Tetragonal Pb2Pd from first principles

Pb2Pd was derived from Bi2Pd (I4/mmm) by replacing Bi by Pb.

rev-vdW-DF2: plane-wave DFT (VASP), gave the structure

Computing times, on virtual CPUs of a shared server
Method | k-points | One run
rev-vdW-DF2 (VASP) | 10×10×10 | 83 s on 1 CPU
TPSS (VASP) | 10×10×10 | 5.4 min on 1 CPU
One run is the wall time to compute the 3-atom cell from scratch, at fixed geometry with those k-points, plus any analysis of its bands, orbitals and charges, which differs between methods.

A machine-learned potential finds that this structure, once disturbed, distorts and gains at least 19 meV per atom. The density of states is a broadened average over interpolated bands, and can be 20% or more from the value at the Fermi level itself. The Fermi velocity is from interpolated bands, which at times puts it 10 to 20% too low.

The crystal is tetragonal (I4/mmm). Its primitive cell in JSON:
{"lattice_angstrom": [[0.0, -3.3955, 0.0], [-3.3955, 0.0, 0.0], [1.6977, -1.6977, -6.3629]], "species": ["Pd", "Pb", "Pb"], "fractional": [[0.0, 0.0, 0.0], [0.6367, 0.3633, 0.7265], [0.3633, 0.6367, 0.2735]]}

At 0 K, rev-vdW-DF2 finds no imaginary vibration at the zone centre.

Formation energy (eV/atom): rev-vdW-DF2 gives −0.152
Volume per atom (Å³): rev-vdW-DF2 gives 24.45
Density of states at E_F (states/eV per atom): rev-vdW-DF2 gives 0.60
Highest phonon at Γ (cm⁻¹): rev-vdW-DF2 gives 105
Mean Fermi velocity (10⁵ m/s): rev-vdW-DF2 gives 7.5

It has no band gap in rev-vdW-DF2.

A sample of this composition has been made, with a cell that fits I4/mcm (quoted by Srivastava et al., 2026).